Orthorhombic Nb4Mn5Fe3 from first principles

The starting structure is that of NbMn2 (P-6m2), with the Mn on one of its sites replaced by Fe.

VASP relaxed the atoms and the lattice in PBE, with PBE PAW potentials (Mn_pv, Fe_pv, Nb_pv), a 520 eV cutoff, Gaussian smearing of 0.1 eV and 6×4×3 k-points along the computed cell's own vectors. The spins are collinear and spin–orbit coupling is left out, so no moment has an orbital part. An atom's moment is the part within a sphere round it, so the atoms' moments needn't add up to the cell's. In a test, such moments on V to Ni lay typically 0.2 to 0.4 μB from measured ordered moments. In a test, a search of spin orders like the one below ended with antiparallel spins for three in four known antiferromagnets, and with parallel ones for seven in eight ferromagnets.

Computing times, on virtual CPUs of a shared server
Method | k-points | Work | Runs | Total CPU time
PBE (VASP) | 6×4×3 | 1 cell of 24 atoms, relaxed | 10 | 39 h
A total includes any relaxation, mostly from another method's geometry, and further runs for band edges, spin states, other properties or references, whose cells and meshes can differ.

The relaxed crystal lies within 0.1 Å of the higher symmetry P-6m2. In a test of crystals so near a higher symmetry, about one in twenty had stopped over 1 meV per atom short of its minimum. The PBE formation energy is against the pure elements, each relaxed by the same method, and has no fitted corrections. In a test on known compounds, such values lay typically 0.05 eV per atom from measured enthalpies, and over 0.18 in one case of ten. It doesn't show whether the crystal is stable against other compounds.

The crystal is orthorhombic (Amm2). Its 24-atom cell in POSCAR format:
Nb4Mn5Fe3
1.0
-4.8067 0 0
0 0 -7.8631
0 -8.3784 0
Mn Fe Nb
10 6 8
Direct
0.5 0.5 0.6598
0.7535 0.5 0.9191
0.5 0.2474 0.8342
0.5 0.7526 0.8342
0.2465 0.5 0.9191
0 0.5 0.1598
0.2535 0.5 0.4191
0 0.2474 0.3342
0 0.7526 0.3342
0.7465 0.5 0.4191
0.7533 0 0.747
0.2467 0 0.747
0 0 0.5039
0.2533 0 0.247
0.7467 0 0.247
0.5 0 0.0039
0 0.8151 0.9995
0 0.3117 0.6684
0 0.6883 0.6684
0 0.1849 0.9995
0.5 0.8151 0.4995
0.5 0.3117 0.1684
0.5 0.6883 0.1684
0.5 0.1849 0.4995

Spin moments in μB, in the same order of atoms:
PBE: 0.88 0.99 0.88 0.88 0.99 −0.88 −0.99 −0.88 −0.88 −0.99 1.20 1.20 −0.65 −1.20 −1.20 0.65 −0.05 −0.05 −0.05 −0.05 0.05 0.05 0.05 0.05

Property | Method and value
Net spin moment of the 24-atom cell | PBE gives 0.00 μB
Formation energy | PBE gives −0.139 eV/atom
Volume | PBE gives 13.19 Å³ per atom

In PBE the state given has antiparallel spins that cancel, and no gap or one of under 0.1 eV. Its spins started with sizes of 4 μB on some of the Mn. The cell was doubled to hold this order. The crystal was first relaxed from a start with parallel spins, and two other patterns of signs were then tried at that geometry. The lower lay 11 meV per atom of Mn below the first state, so it was relaxed in its turn and is the one given. The first had parallel spins, with a net moment of 2.28 μB for this cell. An order that wasn't tried may lie lower. The relaxation kept the symmetry of the atoms and their starting spins. Any distortions of under 0.02 Å were then averaged out. The crystal started in the space group P-6m2 and ended in Amm2. That change may belong to this one state at 0 K, and need not be seen in a sample.